Relaxed structures: Ca3ReO6

In Ca3ReO6, one Re atom in 4 was replaced by Nb or Ta. All runs used one cell of 40 atoms, in which the atoms and the lattice relaxed.

Ca3ReO6 (P21/c), spin-polarized, relaxed in r2SCAN:
{"group": "P2_1/c", "cell": {"a": 5.499, "b": 5.811, "c": 9.677, "beta": 124.28}, "sites": [["Ca", "2a", 0, 0, 0], ["Ca", "4e", 0.2603, 0.0599, 0.7463], ["O", "4e", 0.1605, 0.054, 0.2741], ["O", "4e", 0.2644, 0.6709, 0.0467], ["O", "4e", 0.4027, 0.2212, 0.0712], ["Re", "2d", 0.5, 0, 0.5]]}

Ca3ReO6 (P21/c), spin-polarized, relaxed in PBEsol:
{"group": "P2_1/c", "cell": {"a": 5.487, "b": 5.78, "c": 9.643, "beta": 124.62}, "sites": [["Ca", "2a", 0, 0, 0], ["Ca", "4e", 0.2263, 0.0604, 0.7441], ["O", "4e", 0.1644, 0.1771, 0.4488], ["O", "4e", 0.2608, 0.7244, 0.4292], ["O", "4e", 0.3893, 0.0516, 0.2742], ["Re", "2d", 0.5, 0, 0.5]]}

Ca3ReO6 (P21/c), spin-polarized, relaxed in HSE06:
{"group": "P2_1/c", "cell": {"a": 5.5, "b": 5.801, "c": 9.693, "beta": 124.08}, "sites": [["Ca", "2a", 0, 0, 0], ["Ca", "4e", 0.2585, 0.0575, 0.7467], ["O", "4e", 0.1623, 0.0569, 0.2747], ["O", "4e", 0.2689, 0.6697, 0.0465], ["O", "4e", 0.4025, 0.2219, 0.0716], ["Re", "2d", 0.5, 0, 0.5]]}

Nb substituting for Re in Ca3ReO6 (P21/c), 1 in 4, spin-polarized, relaxed in r2SCAN:
{"group": "P-1", "cell": {"a": 8.02, "b": 8.036, "c": 9.698, "alpha": 113.16, "beta": 112.93, "gamma": 92.86}, "sites": [["Ca", "1a", 0, 0, 0], ["Ca", "1e", 0.5, 0.5, 0], ["Ca", "2i", 0.1467, 0.0797, 0.7473], ["Ca", "2i", 0.1682, 0.6105, 0.7572], ["Ca", "2i", 0.2504, 0.7506, 0.4986], ["Ca", "2i", 0.3362, 0.894, 0.242], ["Ca", "2i", 0.3591, 0.4153, 0.2558], ["Nb", "1d", 0.5, 0, 0], ["O", "2i", 0.0051, 0.7315, 0.5681], ["O", "2i", 0.0154, 0.2454, 0.9279], ["O", "2i", 0.081, 0.5272, 0.2243], ["O", "2i", 0.1704, 0.9955, 0.4467], ["O", "2i", 0.2207, 0.1707, 0.2793], ["O", "2i", 0.2357, 0.9174, 0.9448], ["O", "2i", 0.2516, 0.5777, 0.0493], ["O", "2i", 0.2782, 0.3276, 0.7207], ["O", "2i", 0.326, 0.5023, 0.5476], ["O", "2i", 0.4161, 0.9728, 0.7675], ["O", "2i", 0.4828, 0.2673, 0.0755], ["O", "2i", 0.4946, 0.7664, 0.4274], ["Re", "1c", 0, 0.5, 0], ["Re", "2i", 0.2491, 0.2496, 0.5005]]}

Nb substituting for Re in Ca3ReO6 (P21/c), 1 in 4, spin-polarized, relaxed in PBEsol:
{"group": "P-1", "cell": {"a": 7.985, "b": 7.99, "c": 9.655, "alpha": 113.02, "beta": 112.94, "gamma": 92.99}, "sites": [["Ca", "1a", 0, 0, 0], ["Ca", "1e", 0.5, 0.5, 0], ["Ca", "2i", 0.1473, 0.0806, 0.7475], ["Ca", "2i", 0.17, 0.6106, 0.7587], ["Ca", "2i", 0.2505, 0.7505, 0.4986], ["Ca", "2i", 0.3356, 0.8936, 0.239], ["Ca", "2i", 0.3593, 0.4143, 0.2554], ["Nb", "1d", 0.5, 0, 0], ["O", "2i", 0.0057, 0.7314, 0.5692], ["O", "2i", 0.0173, 0.2453, 0.9283], ["O", "2i", 0.0814, 0.5273, 0.2242], ["O", "2i", 0.1692, 0.9948, 0.4467], ["O", "2i", 0.2214, 0.169, 0.2769], ["O", "2i", 0.2358, 0.9156, 0.9462], ["O", "2i", 0.253, 0.5777, 0.0492], ["O", "2i", 0.2772, 0.329, 0.723], ["O", "2i", 0.3267, 0.5029, 0.5479], ["O", "2i", 0.4144, 0.9728, 0.7667], ["O", "2i", 0.4824, 0.2675, 0.076], ["O", "2i", 0.4944, 0.7665, 0.4267], ["Re", "1c", 0, 0.5, 0], ["Re", "2i", 0.249, 0.2493, 0.5003]]}

Ta substituting for Re in Ca3ReO6 (P21/c), 1 in 4, spin-polarized, relaxed in r2SCAN:
{"group": "P-1", "cell": {"a": 8.021, "b": 8.034, "c": 9.696, "alpha": 113.17, "beta": 112.93, "gamma": 92.83}, "sites": [["Ca", "1a", 0, 0, 0], ["Ca", "1e", 0.5, 0.5, 0], ["Ca", "2i", 0.1462, 0.0795, 0.7468], ["Ca", "2i", 0.1675, 0.6104, 0.757], ["Ca", "2i", 0.2507, 0.7507, 0.4989], ["Ca", "2i", 0.3363, 0.8938, 0.2425], ["Ca", "2i", 0.3594, 0.4154, 0.2559], ["O", "2i", 0.0052, 0.7315, 0.5678], ["O", "2i", 0.0151, 0.2454, 0.9278], ["O", "2i", 0.0812, 0.5272, 0.2245], ["O", "2i", 0.1707, 0.9952, 0.4463], ["O", "2i", 0.2207, 0.1708, 0.2794], ["O", "2i", 0.2355, 0.9178, 0.9445], ["O", "2i", 0.2518, 0.5777, 0.0494], ["O", "2i", 0.2781, 0.3276, 0.7206], ["O", "2i", 0.3259, 0.5025, 0.5479], ["O", "2i", 0.4165, 0.9732, 0.7679], ["O", "2i", 0.4831, 0.2671, 0.0756], ["O", "2i", 0.4944, 0.7663, 0.4274], ["Re", "1c", 0, 0.5, 0], ["Re", "2i", 0.2491, 0.2497, 0.5006], ["Ta", "1d", 0.5, 0, 0]]}

Ta substituting for Re in Ca3ReO6 (P21/c), 1 in 4, spin-polarized, relaxed in PBEsol:
{"group": "P-1", "cell": {"a": 7.987, "b": 7.989, "c": 9.657, "alpha": 113.04, "beta": 112.92, "gamma": 92.98}, "sites": [["Ca", "1a", 0, 0, 0], ["Ca", "1e", 0.5, 0.5, 0], ["Ca", "2i", 0.1467, 0.0804, 0.7468], ["Ca", "2i", 0.169, 0.61, 0.7581], ["Ca", "2i", 0.2509, 0.7507, 0.4989], ["Ca", "2i", 0.3353, 0.8934, 0.2393], ["Ca", "2i", 0.3595, 0.4143, 0.2557], ["O", "2i", 0.0055, 0.7311, 0.5686], ["O", "2i", 0.0171, 0.2453, 0.9281], ["O", "2i", 0.0819, 0.5274, 0.2243], ["O", "2i", 0.1694, 0.9949, 0.447], ["O", "2i", 0.2212, 0.1689, 0.2769], ["O", "2i", 0.2355, 0.9155, 0.9458], ["O", "2i", 0.2526, 0.5776, 0.0488], ["O", "2i", 0.2773, 0.3292, 0.7232], ["O", "2i", 0.3267, 0.5029, 0.5477], ["O", "2i", 0.4149, 0.9732, 0.7669], ["O", "2i", 0.4824, 0.2676, 0.0762], ["O", "2i", 0.4943, 0.7664, 0.4267], ["Re", "1c", 0, 0.5, 0], ["Re", "2i", 0.2491, 0.2494, 0.5005], ["Ta", "1d", 0.5, 0, 0]]}

Ta substituting for Re in Ca3ReO6 (P21/c), 1 in 4, spin-polarized, relaxed in HSE06:
{"group": "P-1", "cell": {"a": 8.011, "b": 8.044, "c": 9.716, "alpha": 113.0, "beta": 113.11, "gamma": 92.67}, "sites": [["Ca", "1a", 0, 0, 0], ["Ca", "1e", 0.5, 0.5, 0], ["Ca", "2i", 0.0805, 0.1463, 0.7478], ["Ca", "2i", 0.1097, 0.6603, 0.7581], ["Ca", "2i", 0.2496, 0.7497, 0.5003], ["Ca", "2i", 0.3882, 0.833, 0.2372], ["Ca", "2i", 0.4184, 0.3604, 0.2551], ["O", "2i", 0.0056, 0.8296, 0.557], ["O", "2i", 0.0251, 0.5848, 0.2312], ["O", "2i", 0.0785, 0.7635, 0.0538], ["O", "2i", 0.1707, 0.2198, 0.2794], ["O", "2i", 0.2311, 0.501, 0.5676], ["O", "2i", 0.2509, 0.0165, 0.9303], ["O", "2i", 0.2662, 0.9959, 0.4296], ["O", "2i", 0.2674, 0.4859, 0.0774], ["O", "2i", 0.3243, 0.2776, 0.7153], ["O", "2i", 0.4222, 0.7442, 0.9505], ["O", "2i", 0.4719, 0.9162, 0.7742], ["O", "2i", 0.4993, 0.3243, 0.5461], ["Re", "1d", 0.5, 0, 0], ["Re", "2i", 0.2485, 0.2479, 0.4979], ["Ta", "1c", 0, 0.5, 0]]}
